Relaxed structures: ZnTiO3

In ZnTiO3, one Ti atom in 8 was replaced by Fe, Mo or W. All runs used one cell of 40 atoms, in which the atoms and the lattice relaxed.

Fe substituting for Ti in ZnTiO3 (R3c), 1 in 8, spin-polarized, relaxed in r2SCAN (VASP):
{"group": "R3", "cell": {"a": 10.17, "c": 13.705}, "sites": [["Fe", "3a", 0, 0, 0.2168], ["O", "9b", 0.004, 0.3154, 0.9519], ["O", "9b", 0.0055, 0.1886, 0.451], ["O", "9b", 0.0058, 0.6892, 0.4501], ["O", "9b", 0.0061, 0.8168, 0.9509], ["O", "9b", 0.0157, 0.8542, 0.6173], ["O", "9b", 0.0179, 0.161, 0.119], ["O", "9b", 0.1712, 0.1483, 0.283], ["O", "9b", 0.1717, 0.0206, 0.7846], ["Ti", "3a", 0, 0, 0.7209], ["Ti", "9b", 0.1661, 0.8327, 0.553], ["Ti", "9b", 0.1669, 0.3345, 0.0527], ["Zn", "3a", 0, 0, 0.002], ["Zn", "3a", 0, 0, 0.5009], ["Zn", "9b", 0.0025, 0.5015, 0.9983], ["Zn", "9b", 0.1675, 0.8318, 0.8336]]}

Fe substituting for Ti in ZnTiO3 (R3c), 1 in 8, spin-polarized, relaxed in PBEsol (VASP):
{"group": "R3", "cell": {"a": 10.142, "c": 13.671}, "sites": [["Fe", "3a", 0, 0, 0.2173], ["O", "9b", 0.004, 0.3152, 0.9518], ["O", "9b", 0.0056, 0.6891, 0.4501], ["O", "9b", 0.0057, 0.189, 0.4507], ["O", "9b", 0.0061, 0.8167, 0.9509], ["O", "9b", 0.0157, 0.8544, 0.6172], ["O", "9b", 0.018, 0.1611, 0.1195], ["O", "9b", 0.1702, 0.1473, 0.2831], ["O", "9b", 0.1718, 0.0211, 0.7843], ["Ti", "3a", 0, 0, 0.7206], ["Ti", "9b", 0.0002, 0.5008, 0.2197], ["Ti", "9b", 0.1662, 0.3335, 0.0528], ["Zn", "3a", 0, 0, 0.0018], ["Zn", "3a", 0, 0, 0.4996], ["Zn", "9b", 0.0023, 0.5014, 0.9988], ["Zn", "9b", 0.167, 0.8322, 0.8337]]}

Mo substituting for Ti in ZnTiO3 (R3c), 1 in 8, spin-polarized, relaxed in r2SCAN (VASP):
{"group": "R3", "cell": {"a": 10.212, "c": 13.785}, "sites": [["Mo", "3a", 0, 0, 0.2125], ["O", "9b", 0.0039, 0.6862, 0.4532], ["O", "9b", 0.0048, 0.8168, 0.951], ["O", "9b", 0.0053, 0.3156, 0.95], ["O", "9b", 0.0057, 0.189, 0.4513], ["O", "9b", 0.0154, 0.1631, 0.1168], ["O", "9b", 0.0172, 0.8559, 0.6177], ["O", "9b", 0.1723, 0.024, 0.7835], ["O", "9b", 0.1742, 0.1538, 0.2886], ["Ti", "3a", 0, 0, 0.7195], ["Ti", "9b", 0.0008, 0.5011, 0.2203], ["Ti", "9b", 0.1661, 0.8282, 0.0525], ["Zn", "3a", 0, 0, 0.4987], ["Zn", "3a", 0, 0, 0.9939], ["Zn", "9b", 0.0032, 0.4998, 0.4999], ["Zn", "9b", 0.1652, 0.3356, 0.3327]]}

Mo substituting for Ti in ZnTiO3 (R3c), 1 in 8, spin-polarized, relaxed in PBEsol (VASP):
{"group": "R3", "cell": {"a": 10.184, "c": 13.737}, "sites": [["Mo", "3a", 0, 0, 0.2109], ["O", "9b", 0.0039, 0.6861, 0.4529], ["O", "9b", 0.005, 0.3149, 0.9505], ["O", "9b", 0.0051, 0.8165, 0.9511], ["O", "9b", 0.0067, 0.1899, 0.4513], ["O", "9b", 0.0164, 0.8554, 0.6177], ["O", "9b", 0.0167, 0.1637, 0.1185], ["O", "9b", 0.1721, 0.0241, 0.7837], ["O", "9b", 0.1721, 0.1513, 0.2883], ["Ti", "3a", 0, 0, 0.7195], ["Ti", "9b", 0.002, 0.5016, 0.2201], ["Ti", "9b", 0.1661, 0.8282, 0.0517], ["Zn", "3a", 0, 0, 0.4979], ["Zn", "3a", 0, 0, 0.9918], ["Zn", "9b", 0.0039, 0.5004, 0.4997], ["Zn", "9b", 0.1649, 0.3346, 0.3335]]}

W substituting for Ti in ZnTiO3 (R3c), 1 in 8, spin-polarized, relaxed in r2SCAN (VASP):
{"group": "R3", "cell": {"a": 10.22, "c": 13.766}, "sites": [["O", "9b", 0.0041, 0.686, 0.4531], ["O", "9b", 0.0047, 0.3147, 0.951], ["O", "9b", 0.0054, 0.8165, 0.9512], ["O", "9b", 0.0071, 0.1901, 0.4517], ["O", "9b", 0.0159, 0.8551, 0.6181], ["O", "9b", 0.0162, 0.1629, 0.1198], ["O", "9b", 0.1712, 0.1512, 0.289], ["O", "9b", 0.1717, 0.024, 0.784], ["Ti", "3a", 0, 0, 0.7191], ["Ti", "9b", 0.0033, 0.5023, 0.2196], ["Ti", "9b", 0.1657, 0.8285, 0.051], ["W", "3a", 0, 0, 0.211], ["Zn", "3a", 0, 0, 0.4968], ["Zn", "3a", 0, 0, 0.9867], ["Zn", "9b", 0.0051, 0.5013, 0.4987], ["Zn", "9b", 0.1645, 0.3349, 0.3339]]}

W substituting for Ti in ZnTiO3 (R3c), 1 in 8, spin-polarized, relaxed in PBEsol (VASP):
{"group": "R3", "cell": {"a": 10.197, "c": 13.724}, "sites": [["O", "9b", 0.0037, 0.6853, 0.453], ["O", "9b", 0.004, 0.3135, 0.9517], ["O", "9b", 0.0059, 0.8163, 0.9512], ["O", "9b", 0.0081, 0.1912, 0.4516], ["O", "9b", 0.0148, 0.8545, 0.6181], ["O", "9b", 0.0172, 0.1633, 0.1222], ["O", "9b", 0.169, 0.1488, 0.2889], ["O", "9b", 0.1715, 0.0247, 0.7843], ["Ti", "3a", 0, 0, 0.7187], ["Ti", "9b", 0.0052, 0.5034, 0.219], ["Ti", "9b", 0.1651, 0.8291, 0.0501], ["W", "3a", 0, 0, 0.2102], ["Zn", "3a", 0, 0, 0.495], ["Zn", "3a", 0, 0, 0.9825], ["Zn", "9b", 0.0068, 0.502, 0.4987], ["Zn", "9b", 0.1642, 0.3344, 0.3347]]}
